TmCrO3 (Pnma)

The starting structure is Materials Project mp-777295.

VASP relaxed the atoms and the lattice in PBE+U, with PBE PAW potentials (O, Cr_pv, Tm_3), a 520 eV cutoff, Gaussian smearing of 0.05 eV, U = 3.7 eV on Cr d and 4×3×4 k-points along the computed cell's own vectors. r2SCAN was run once at that geometry, with no U, from the same starting spins. Its potential for Cr has the 3p shell in the core. The spins are collinear and spin–orbit coupling is left out, so no moment has an orbital part. An atom's moment is the part within a sphere round it, so the atoms' moments needn't add up to the cell's. In a test, such moments on V to Ni lay typically 0.2 to 0.4 μB from measured ordered moments. In a test, a search of spin orders like the one below ended with antiparallel spins for three in four known antiferromagnets, and with parallel ones for seven in eight ferromagnets.

Computing times, on virtual CPUs of a shared Intel Xeon server
Method | k-points | Work | Runs | Total CPU time
PBE+U (VASP) | 4×3×4 | 1 cell of 20 atoms, relaxed | 6 | 86 min
r2SCAN (VASP) | 4×3×4 | 1 cell of 20 atoms, fixed geometry | 1 | 29 min
A total includes any relaxation, mostly from another method's geometry, and further runs for band edges, spin states, other properties or references, whose cells and meshes can differ.

The 4f electrons of Tm are frozen in the core, as in Tm³⁺, so no computed moment includes theirs. By Hund's rules the free ion has 7 μB, from spin and orbit together, and a crystal's field can lower that. The PBE+U formation energy is against the pure elements, each relaxed by the same method but with no U on Cr. It includes the fitted corrections of Wang et al. (2021) that the Materials Project uses: −0.687 eV for each O and −1.999 eV for each Cr. In a test on known compounds, such values lay typically 0.05 eV per atom from measured enthalpies, and over 0.18 in one case of ten. It doesn't show whether the crystal is stable against other compounds.

The crystal is orthorhombic (Pnma). Its 20-atom cell in fractional coordinates:
a, b, c = 5.571, 7.597, 5.244 Å; α, β, γ = 90°, 90°, 90°
O 0.9539 0.25 0.3793
O 0.4539 0.25 0.1207
O 0.0461 0.75 0.6207
O 0.5461 0.75 0.8793
O 0.8048 0.0612 0.8101
O 0.3048 0.4388 0.6899
O 0.1952 0.5612 0.1899
O 0.6952 0.9388 0.3101
O 0.1952 0.9388 0.1899
O 0.6952 0.5612 0.3101
O 0.8048 0.4388 0.8101
O 0.3048 0.0612 0.6899
Cr 0.5 0 0
Cr 0 0.5 0.5
Cr 0.5 0.5 0
Cr 0 0 0.5
Tm 0.5706 0.25 0.5211
Tm 0.0706 0.25 0.9789
Tm 0.4294 0.75 0.4789
Tm 0.9294 0.75 0.0211

Spin moments in μB, without the 4f electrons of Tm, in the same order of atoms:
PBE+U: 0.00 0.00 0.00 0.00 0.00 0.00 0.00 0.00 0.00 0.00 0.00 0.00 2.88 2.88 −2.88 −2.88 0.00 0.00 0.00 0.00
r2SCAN: 0.00 0.00 0.00 0.00 0.00 0.00 0.00 0.00 0.00 0.00 0.00 0.00 2.79 2.79 −2.79 −2.79 0.00 0.00 0.00 0.00

Net spin moment of the 20-atom cell, without the 4f electrons of Tm: PBE+U gives 0.00 μB, r2SCAN gives 0.00 μB
Formation energy: PBE+U gives −3.248 eV/atom
Volume: PBE+U gives 11.10 Å³ per atom

In PBE+U the state given has antiparallel spins that cancel, and a gap at the computed k-points. Its spins started with sizes of 4 μB on Cr. The crystal was first relaxed from a start with parallel spins, and two other patterns of signs were then tried at that geometry. The lower lay 7 meV per atom of Cr below the first state, so it was relaxed in its turn and is the one given. The first had parallel spins, with a net moment of 12.00 μB for this cell. So small a difference leaves the true order open. The relaxation kept the symmetry of the atoms and their starting spins. Any distortions of under 0.02 Å were then averaged out.

The measured lattice constant c is 5.21114 Å (Prado-Gonjal et al., 2013; one of 2 reports), while PBE+U gives 5.244 Å. The measured lattice constant a is 5.506 Å (Dubey et al., 2024; one of 2 reports), while PBE+U gives 5.571 Å. The measured lattice constant b is 7.50506 Å (Prado-Gonjal et al., 2013; one of 2 reports), while PBE+U gives 7.597 Å. The measured ordered moment of Tm is 0.81 μB at 4 K (Sharma et al., 2026; it includes the orbital moment).